Relaxed structures: Sr2ZrTiO6

In Sr2ZrTiO6, every Ti atom was replaced by Nb, Sn, Hf or Pb. Each began in the structure of Sr2ZrTiO6, and the atoms and the lattice relaxed within its symmetry.

Sr2ZrTiO6 (C2/m), relaxed in PBEsol (our DFT code):
{"group": "C2/m", "cell": {"a": 9.748, "b": 5.642, "c": 5.676, "beta": 125.4}, "sites": [["O", "4i", 0.2423, 0, 0.3063], ["O", "8j", 0.0342, 0.2434, 0.7922], ["Sr", "4i", 0.2491, 0.5, 0.2435], ["Ti", "2a", 0, 0, 0], ["Zr", "2d", 0, 0.5, 0.5]]}

Sr2ZrTiO6 (C2/m), relaxed in SOGGA11 (VASP):
{"group": "C2/m", "cell": {"a": 9.917, "b": 5.738, "c": 5.743, "beta": 125.32}, "sites": [["O", "4i", 0.2432, 0, 0.2871], ["O", "8j", 0.0228, 0.2436, 0.7796], ["Sr", "4i", 0.2497, 0.5, 0.2469], ["Ti", "2a", 0, 0, 0], ["Zr", "2d", 0, 0.5, 0.5]]}

Sr2ZrNbO6 (C2/m), relaxed in r2SCAN (our DFT code):
{"group": "C2/m", "cell": {"a": 9.948, "b": 5.76, "c": 5.793, "beta": 125.46}, "sites": [["Nb", "2a", 0, 0, 0], ["O", "4i", 0.2451, 0, 0.3101], ["O", "8j", 0.0348, 0.246, 0.7896], ["Sr", "4i", 0.2494, 0.5, 0.2431], ["Zr", "2d", 0, 0.5, 0.5]]}

Sr2ZrNbO6 (C2/m), relaxed in PBEsol (our DFT code):
{"group": "C2/m", "cell": {"a": 9.892, "b": 5.73, "c": 5.764, "beta": 125.46}, "sites": [["Nb", "2a", 0, 0, 0], ["O", "4i", 0.245, 0, 0.3131], ["O", "8j", 0.0367, 0.2461, 0.7916], ["Sr", "4i", 0.2493, 0.5, 0.2419], ["Zr", "2d", 0, 0.5, 0.5]]}

Sr2ZrNbO6 (C2/m), relaxed in SOGGA11 (VASP):
{"group": "C2/m", "cell": {"a": 10.045, "b": 5.812, "c": 5.814, "beta": 125.31}, "sites": [["Nb", "2a", 0, 0, 0], ["O", "4i", 0.2448, 0, 0.2844], ["O", "8j", 0.0204, 0.2451, 0.7756], ["Sr", "4i", 0.2499, 0.5, 0.2472], ["Zr", "2d", 0, 0.5, 0.5]]}

Sr2ZrNbO6 (C2/m), relaxed in HSE06 (our DFT code):
{"group": "C2/m", "cell": {"a": 9.92, "b": 5.746, "c": 5.772, "beta": 125.43}, "sites": [["Nb", "2a", 0, 0, 0], ["O", "4i", 0.2447, 0, 0.3061], ["O", "8j", 0.0327, 0.2457, 0.7877], ["Sr", "4i", 0.2494, 0.5, 0.2435], ["Zr", "2d", 0, 0.5, 0.5]]}

Sr2ZrSnO6 (C2/m), relaxed in r2SCAN (our DFT code):
{"group": "C2/m", "cell": {"a": 9.97, "b": 5.773, "c": 5.799, "beta": 125.45}, "sites": [["O", "4i", 0.2482, 0, 0.3219], ["O", "8j", 0.0399, 0.2487, 0.792], ["Sn", "2a", 0, 0, 0], ["Sr", "4i", 0.2493, 0.5, 0.2413], ["Zr", "2d", 0, 0.5, 0.5]]}

Sr2ZrSnO6 (C2/m), relaxed in SOGGA11 (VASP):
{"group": "C2/m", "cell": {"a": 10.081, "b": 5.846, "c": 5.843, "beta": 125.37}, "sites": [["O", "4i", 0.2491, 0, 0.3104], ["O", "8j", 0.0326, 0.2494, 0.7837], ["Sn", "2a", 0, 0, 0], ["Sr", "4i", 0.2495, 0.5, 0.2429], ["Zr", "2d", 0, 0.5, 0.5]]}

Sr2ZrSnO6 (C2/m), relaxed in HSE06 (our DFT code):
{"group": "C2/m", "cell": {"a": 9.949, "b": 5.764, "c": 5.782, "beta": 125.42}, "sites": [["O", "4i", 0.2484, 0, 0.3219], ["O", "8j", 0.0398, 0.2488, 0.7916], ["Sn", "2a", 0, 0, 0], ["Sr", "4i", 0.2493, 0.5, 0.241], ["Zr", "2d", 0, 0.5, 0.5]]}

Sr2ZrHfO6 (C2/m), relaxed in r2SCAN (our DFT code):
{"group": "C2/m", "cell": {"a": 10.021, "b": 5.808, "c": 5.826, "beta": 125.5}, "sites": [["Hf", "2a", 0, 0, 0], ["O", "4i", 0.249, 0, 0.3283], ["O", "8j", 0.0433, 0.2493, 0.7944], ["Sr", "4i", 0.2498, 0.5, 0.2402], ["Zr", "2d", 0, 0.5, 0.5]]}

Sr2ZrHfO6 (C2/m), relaxed in SOGGA11 (VASP):
{"group": "C2/m", "cell": {"a": 10.119, "b": 5.875, "c": 5.864, "beta": 125.4}, "sites": [["Hf", "2a", 0, 0, 0], ["O", "4i", 0.2492, 0, 0.3156], ["O", "8j", 0.0354, 0.2493, 0.7863], ["Sr", "4i", 0.2499, 0.5, 0.2418], ["Zr", "2d", 0, 0.5, 0.5]]}

Sr2ZrHfO6 (C2/m), relaxed in HSE06 (our DFT code):
{"group": "C2/m", "cell": {"a": 10.01, "b": 5.805, "c": 5.813, "beta": 125.47}, "sites": [["Hf", "2a", 0, 0, 0], ["O", "4i", 0.2494, 0, 0.3286], ["O", "8j", 0.0432, 0.2496, 0.7938], ["Sr", "4i", 0.2499, 0.5, 0.2399], ["Zr", "2d", 0, 0.5, 0.5]]}

Sr2ZrPbO6 (C2/m), relaxed in r2SCAN (our DFT code):
{"group": "C2/m", "cell": {"a": 10.14, "b": 5.874, "c": 5.899, "beta": 125.48}, "sites": [["O", "4i", 0.2451, 0.5, 0.8351], ["O", "8j", 0.0504, 0.2539, 0.3052], ["Pb", "2a", 0, 0, 0], ["Sr", "4i", 0.25, 0.5, 0.2632], ["Zr", "2d", 0, 0.5, 0.5]]}

Sr2ZrPbO6 (C2/m), relaxed in PBEsol (our DFT code):
{"group": "C2/m", "cell": {"a": 10.102, "b": 5.855, "c": 5.877, "beta": 125.43}, "sites": [["O", "4i", 0.2442, 0.5, 0.8382], ["O", "8j", 0.0532, 0.2544, 0.3088], ["Pb", "2a", 0, 0, 0], ["Sr", "4i", 0.2499, 0, 0.7348], ["Zr", "2d", 0, 0.5, 0.5]]}

Sr2ZrPbO6 (C2/m), relaxed in SOGGA11 (VASP):
{"group": "C2/m", "cell": {"a": 10.24, "b": 5.958, "c": 5.941, "beta": 125.39}, "sites": [["O", "4i", 0.2449, 0.5, 0.824], ["O", "8j", 0.0432, 0.2546, 0.2982], ["Pb", "2a", 0, 0, 0], ["Sr", "4i", 0.2499, 0.5, 0.2621], ["Zr", "2d", 0, 0.5, 0.5]]}

Sr2ZrSnO6 (C2/m), held on the lattice of Sr2ZrTiO6, relaxed in r2SCAN (our DFT code):
{"group": "C2/m", "cell": {"a": 9.801, "b": 5.67, "c": 5.7, "beta": 125.4}, "sites": [["O", "4i", 0.248, 0, 0.3263], ["O", "8j", 0.0427, 0.2486, 0.7949], ["Sn", "2a", 0, 0, 0], ["Sr", "4i", 0.2493, 0.5, 0.2411], ["Zr", "2d", 0, 0.5, 0.5]]}

Sr2ZrSnO6 (C2/m), held on the lattice of Sr2ZrTiO6, relaxed in PBEsol (our DFT code):
{"group": "C2/m", "cell": {"a": 9.748, "b": 5.642, "c": 5.676, "beta": 125.4}, "sites": [["O", "4i", 0.2487, 0, 0.3318], ["O", "8j", 0.0458, 0.2493, 0.7974], ["Sn", "2a", 0, 0, 0], ["Sr", "4i", 0.2491, 0.5, 0.2396], ["Zr", "2d", 0, 0.5, 0.5]]}

Sr2ZrSnO6 (C2/m), held on the lattice of Sr2ZrTiO6, relaxed in SOGGA11 (VASP):
{"group": "C2/m", "cell": {"a": 9.917, "b": 5.739, "c": 5.743, "beta": 125.32}, "sites": [["O", "4i", 0.2488, 0, 0.3172], ["O", "8j", 0.0365, 0.2491, 0.788], ["Sn", "2a", 0, 0, 0], ["Sr", "4i", 0.2495, 0.5, 0.2427], ["Zr", "2d", 0, 0.5, 0.5]]}

Sr2ZrSnO6 (C2/m), held on the lattice of Sr2ZrTiO6, relaxed in HSE06 (our DFT code):
{"group": "C2/m", "cell": {"a": 9.776, "b": 5.657, "c": 5.68, "beta": 125.37}, "sites": [["O", "4i", 0.2482, 0, 0.3266], ["O", "8j", 0.0427, 0.2487, 0.7947], ["Sn", "2a", 0, 0, 0], ["Sr", "4i", 0.2493, 0.5, 0.2408], ["Zr", "2d", 0, 0.5, 0.5]]}
